Relaxed structures: Ti2TaMo3

Films of Ti2TaMo3 with (110) faces were cut to different thicknesses. Each has the bulk's composition, and bare surfaces. The in-plane lattice was held at the bulk's, and all atoms relaxed.

Ti2TaMo3 (P4mm), relaxed in r2SCAN:
{"group": "P4mm", "cell": {"a": 3.172, "c": 9.656}, "sites": [["Mo", "1a", 0, 0, 0.3322], ["Mo", "1a", 0, 0, 0.9928], ["Mo", "1b", 0.5, 0.5, 0.8426], ["Ta", "1b", 0.5, 0.5, 0.4888], ["Ti", "1a", 0, 0, 0.6759], ["Ti", "1b", 0.5, 0.5, 0.1676]]}

The (110) surface of Ti2TaMo3 (P4mm), 4.4 Å film, relaxed in r2SCAN:
12
Lattice="9.6569 0 0 0 4.4861 0 0 0 15.2248" pbc="T T F"
Mo 6.474 2.243 6.53
Mo 1.474 0 6.592
Ta 4.984 0 6.61
Ti 8.017 0 6.611
Mo 0.085 2.243 6.616
Ti 3.108 2.243 6.663
Mo 0.085 0 8.609
Ti 3.108 0 8.562
Mo 1.474 2.243 8.633
Ta 4.984 2.243 8.615
Ti 8.017 2.243 8.614
Mo 6.474 0 8.695

The (110) surface of Ti2TaMo3 (P4mm), 4.4 Å film, relaxed in PBEsol:
12
Lattice="9.5724 0 0 0 4.4476 0 0 0 15.2248" pbc="T T F"
Mo 1.47 0 6.601
Ta 4.924 0 6.586
Ti 7.958 0 6.601
Mo 0.073 2.224 6.617
Mo 6.413 2.224 6.562
Ti 3.092 2.224 6.658
Mo 0.073 0 8.608
Ti 3.092 0 8.567
Mo 1.47 2.224 8.624
Ta 4.924 2.224 8.639
Ti 7.958 2.224 8.624
Mo 6.413 0 8.663

The (110) surface of Ti2TaMo3 (P4mm), 6.7 Å film, relaxed in r2SCAN:
18
Lattice="9.6569 0 0 0 4.4861 0 0 0 17.4496" pbc="T T F"
Ta 4.977 0 6.54
Mo 6.462 2.243 6.478
Mo 1.467 0 6.571
Ti 8.014 0 6.57
Mo 0.096 2.243 6.59
Ti 3.111 2.243 6.571
Mo 0.053 0 8.725
Ti 3.181 0 8.725
Mo 6.456 0 8.725
Mo 1.548 2.243 8.725
Ta 4.91 2.243 8.725
Ti 8.027 2.243 8.725
Mo 1.467 0 10.879
Ta 4.977 0 10.91
Ti 8.014 0 10.879
Mo 0.096 2.243 10.86
Ti 3.111 2.243 10.879
Mo 6.462 2.243 10.972

The (110) surface of Ti2TaMo3 (P4mm), 6.7 Å film, relaxed in PBEsol:
18
Lattice="9.5724 0 0 0 4.4476 0 0 0 17.4496" pbc="T T F"
Ta 4.918 0 6.542
Mo 6.406 2.224 6.505
Mo 1.464 0 6.587
Ti 7.953 0 6.574
Mo 0.086 2.224 6.605
Ti 3.092 2.224 6.569
Mo 0.044 0 8.725
Ti 3.153 0 8.725
Mo 6.4 0 8.725
Mo 1.544 2.224 8.725
Ta 4.856 2.224 8.725
Ti 7.957 2.224 8.725
Mo 0.086 2.224 10.844
Mo 1.464 0 10.863
Ta 4.918 0 10.907
Ti 7.953 0 10.876
Ti 3.092 2.224 10.88
Mo 6.406 2.224 10.945

The (110) surface of Ti2TaMo3 (P4mm), 8.9 Å film, relaxed in r2SCAN:
24
Lattice="9.6569 0 0 0 4.4861 0 0 0 19.6744" pbc="T T F"
Mo 6.457 2.243 6.482
Mo 1.445 0 6.587
Ta 5.003 0 6.559
Ti 8.022 0 6.587
Mo 0.101 2.243 6.604
Ti 3.101 2.243 6.59
Mo 0.053 0 8.723
Ti 3.163 0 8.686
Mo 6.461 0 8.709
Mo 1.536 2.243 8.723
Ta 4.918 2.243 8.693
Ti 8.024 2.243 8.718
Mo 1.536 0 10.952
Ta 4.918 0 10.981
Ti 8.024 0 10.957
Mo 0.053 2.243 10.951
Ti 3.163 2.243 10.989
Mo 6.461 2.243 10.965
Mo 0.101 0 13.07
Ti 3.101 0 13.085
Mo 1.445 2.243 13.087
Ta 5.003 2.243 13.115
Ti 8.022 2.243 13.087
Mo 6.457 0 13.192

The (110) surface of Ti2TaMo3 (P4mm), 8.9 Å film, relaxed in PBEsol:
24
Lattice="9.5724 0 0 0 4.4476 0 0 0 19.6744" pbc="T T F"
Mo 6.405 2.224 6.52
Mo 1.444 0 6.61
Ta 4.944 0 6.575
Ti 7.961 0 6.603
Mo 0.091 2.224 6.629
Ti 3.076 2.224 6.605
Mo 0.045 0 8.733
Ti 3.138 0 8.692
Mo 6.407 0 8.717
Mo 1.533 2.224 8.732
Ta 4.86 2.224 8.702
Ti 7.958 2.224 8.723
Mo 1.533 0 10.943
Mo 0.045 2.224 10.942
Ta 4.86 0 10.972
Ti 7.958 0 10.951
Ti 3.138 2.224 10.982
Mo 6.407 2.224 10.957
Mo 0.091 0 13.045
Ti 3.076 0 13.07
Mo 1.444 2.224 13.064
Ta 4.944 2.224 13.099
Ti 7.961 2.224 13.071
Mo 6.405 0 13.154
